Relaxed structures: Ca3Au4Sn

In Ca3Au4Sn, one Au atom in 16 (14-fold site) was replaced by Cu, In or Pt. All runs used one cell of 32 atoms, in which the atoms and the lattice relaxed.

Cu substituting for Au (14-fold site) in Ca3Au4Sn (R-3m), 1 in 16, relaxed in r2SCAN:
{"group": "R3m", "cell": {"a": 10.012, "c": 24.991}, "sites": [["Au", "3a", 0, 0, 0.1227], ["Au", "3a", 0, 0, 0.6394], ["Au", "3a", 0, 0, 0.8819], ["Au", "9b", 0.0016, 0.5008, 0.8757], ["Au", "9b", 0.0025, 0.5013, 0.622], ["Au", "9b", 0.0117, 0.5059, 0.3688], ["Au", "9b", 0.0207, 0.5103, 0.1181], ["Ca", "3a", 0, 0, 0.0004], ["Ca", "3a", 0, 0, 0.2425], ["Ca", "3a", 0, 0, 0.761], ["Ca", "9b", 0.0035, 0.5017, 0.2436], ["Ca", "9b", 0.0102, 0.5051, 0.7527], ["Ca", "9b", 0.0142, 0.5071, 0.9991], ["Cu", "3a", 0, 0, 0.4043], ["Sn", "3a", 0, 0, 0.5099], ["Sn", "9b", 0.0009, 0.5004, 0.4993]]}

Cu substituting for Au (14-fold site) in Ca3Au4Sn (R-3m), 1 in 16, relaxed in PBEsol:
{"group": "R3m", "cell": {"a": 9.904, "c": 24.628}, "sites": [["Au", "3a", 0, 0, 0.3749], ["Au", "3a", 0, 0, 0.6188], ["Au", "3a", 0, 0, 0.8637], ["Au", "9b", 0.1689, 0.3378, 0.2121], ["Au", "9b", 0.1689, 0.3378, 0.9583], ["Au", "9b", 0.1724, 0.3448, 0.462], ["Au", "9b", 0.1751, 0.3503, 0.7136], ["Ca", "3a", 0, 0, 0.2541], ["Ca", "3a", 0, 0, 0.4991], ["Ca", "3a", 0, 0, 0.7408], ["Ca", "9b", 0.1692, 0.3384, 0.5886], ["Ca", "9b", 0.1709, 0.3417, 0.0815], ["Ca", "9b", 0.1728, 0.3456, 0.834], ["Cu", "3a", 0, 0, 0.1006], ["Sn", "3a", 0, 0, 0.9928], ["Sn", "9b", 0.1674, 0.3348, 0.3349]]}

In substituting for Au (14-fold site) in Ca3Au4Sn (R-3m), 1 in 16, relaxed in r2SCAN:
{"group": "R3m", "cell": {"a": 10.074, "c": 25.006}, "sites": [["Au", "3a", 0, 0, 0.1337], ["Au", "3a", 0, 0, 0.3802], ["Au", "3a", 0, 0, 0.6243], ["Au", "9b", 0.005, 0.5025, 0.8697], ["Au", "9b", 0.0182, 0.5091, 0.6168], ["Au", "9b", 0.1668, 0.3335, 0.7105], ["Au", "9b", 0.1682, 0.3364, 0.4594], ["Ca", "3a", 0, 0, 0.2595], ["Ca", "3a", 0, 0, 0.4995], ["Ca", "3a", 0, 0, 0.7444], ["Ca", "9b", 0.0164, 0.5082, 0.2548], ["Ca", "9b", 0.1679, 0.3359, 0.0762], ["Ca", "9b", 0.168, 0.336, 0.8313], ["In", "3a", 0, 0, 0.8886], ["Sn", "3a", 0, 0, 0.0117], ["Sn", "9b", 0.0023, 0.5011, 0.0006]]}

In substituting for Au (14-fold site) in Ca3Au4Sn (R-3m), 1 in 16, relaxed in PBEsol:
{"group": "R3m", "cell": {"a": 9.966, "c": 24.641}, "sites": [["Au", "3a", 0, 0, 0.3762], ["Au", "3a", 0, 0, 0.6222], ["Au", "3a", 0, 0, 0.8749], ["Au", "9b", 0.0003, 0.5001, 0.6229], ["Au", "9b", 0.0073, 0.5036, 0.8731], ["Au", "9b", 0.167, 0.334, 0.4589], ["Au", "9b", 0.1728, 0.3455, 0.7142], ["Ca", "3a", 0, 0, 0.2556], ["Ca", "3a", 0, 0, 0.5007], ["Ca", "3a", 0, 0, 0.7435], ["Ca", "9b", 0.0036, 0.5018, 0.2554], ["Ca", "9b", 0.0098, 0.5049, 0.5014], ["Ca", "9b", 0.1723, 0.3446, 0.0787], ["In", "3a", 0, 0, 0.12], ["Sn", "3a", 0, 0, 0.9943], ["Sn", "9b", 0.1675, 0.335, 0.3329]]}

Pt substituting for Au (14-fold site) in Ca3Au4Sn (R-3m), 1 in 16, relaxed in r2SCAN:
{"group": "R3m", "cell": {"a": 10.005, "c": 24.906}, "sites": [["Au", "3a", 0, 0, 0.1257], ["Au", "3a", 0, 0, 0.6418], ["Au", "3a", 0, 0, 0.8839], ["Au", "9b", 0.0035, 0.5018, 0.1221], ["Au", "9b", 0.006, 0.503, 0.8766], ["Au", "9b", 0.0101, 0.505, 0.6211], ["Au", "9b", 0.0116, 0.5058, 0.3697], ["Ca", "3a", 0, 0, 0.0022], ["Ca", "3a", 0, 0, 0.2476], ["Ca", "3a", 0, 0, 0.7611], ["Ca", "9b", 0.0019, 0.501, 0.7526], ["Ca", "9b", 0.0115, 0.5057, 0.2444], ["Ca", "9b", 0.0189, 0.5094, 0.0005], ["Pt", "3a", 0, 0, 0.3854], ["Sn", "3a", 0, 0, 0.4967], ["Sn", "9b", 0.1675, 0.3349, 0.8315]]}

Pt substituting for Au (14-fold site) in Ca3Au4Sn (R-3m), 1 in 16, relaxed in PBEsol:
{"group": "R3m", "cell": {"a": 9.9, "c": 24.577}, "sites": [["Au", "3a", 0, 0, 0.3735], ["Au", "3a", 0, 0, 0.6176], ["Au", "3a", 0, 0, 0.8614], ["Au", "9b", 0.1687, 0.3374, 0.7106], ["Au", "9b", 0.1696, 0.3392, 0.958], ["Au", "9b", 0.1715, 0.343, 0.2128], ["Au", "9b", 0.1722, 0.3444, 0.4616], ["Ca", "3a", 0, 0, 0.2511], ["Ca", "3a", 0, 0, 0.4979], ["Ca", "3a", 0, 0, 0.7407], ["Ca", "9b", 0.1674, 0.3348, 0.0816], ["Ca", "9b", 0.1719, 0.3438, 0.5879], ["Ca", "9b", 0.175, 0.3501, 0.833], ["Pt", "3a", 0, 0, 0.1149], ["Sn", "3a", 0, 0, 0.0014], ["Sn", "9b", 0.0006, 0.5003, 0.0018]]}
